Relaxed structures: Sr2CuO3

Films of Sr2CuO3 with (001) faces were cut to different thicknesses. Each has the bulk's composition, and bare surfaces. The in-plane lattice was held at the bulk's, and all atoms relaxed.

Sr2CuO3 (Immm), relaxed in PBE:
{"group": "Immm", "cell": {"a": 3.546, "b": 3.974, "c": 12.661}, "sites": [["Cu", "2d", 0, 0.5, 0], ["O", "2a", 0, 0, 0], ["O", "4j", 0, 0.5, 0.1547], ["Sr", "4j", 0, 0.5, 0.3533]]}

The (001) surface of Sr2CuO3 (Immm), 6.3 Å film, relaxed in PBE:
6
Lattice="3.974 0 0 0 3.5456 0 0 0 16.9171" pbc="T T F"
O 0 1.773 6.507
Sr 1.987 0 6.604
Cu 0 1.773 8.459
O 1.987 1.773 8.459
Sr 1.987 0 10.313
O 0 1.773 10.411

The (001) surface of Sr2CuO3 (Immm), 12.7 Å film, relaxed in PBE:
12
Lattice="3.974 0 0 0 3.5456 0 0 0 23.2479" pbc="T T F"
O 0 1.773 6.506
Sr 1.987 0 6.604
O 1.987 1.773 8.435
Cu 0 1.773 8.452
Sr 1.987 0 10.318
O 0 1.773 10.421
O 1.987 0 12.827
Sr 0 1.773 12.93
O 0 0 14.813
Cu 1.987 0 14.796
Sr 0 1.773 16.644
O 1.987 0 16.741

The (001) surface of Sr2CuO3 (Immm), 19.0 Å film, relaxed in PBE:
18
Lattice="3.974 0 0 0 3.5456 0 0 0 29.5786" pbc="T T F"
O 0 1.773 6.503
Sr 1.987 0 6.601
Cu 0 1.773 8.448
O 1.987 1.773 8.431
Sr 1.987 0 10.317
O 0 1.773 10.414
O 1.987 0 12.824
Sr 0 1.773 12.932
O 0 0 14.789
Cu 1.987 0 14.789
Sr 0 1.773 16.647
O 1.987 0 16.755
O 0 1.773 19.165
Sr 1.987 0 19.262
Cu 0 1.773 21.13
O 1.987 1.773 21.148
Sr 1.987 0 22.977
O 0 1.773 23.075
